Relaxed structures: Te

In pure Te, every Te atom was replaced by S or Se. Each began in the structure of Te, and the atoms and the lattice relaxed within its symmetry.

S (P3121), relaxed in PBE (GPAW):
{"group": "P3_121", "cell": {"a": 5.031, "c": 4.422}, "sites": [["S", "3a", 0, 0.1685, "2/3"]]}

Se (P3121), relaxed in PBE (GPAW) (doubtful):
{"group": "P3_121", "cell": {"a": 4.453, "c": 5.056}, "sites": [["Se", "3a", 0, 0.2228, "2/3"]]}
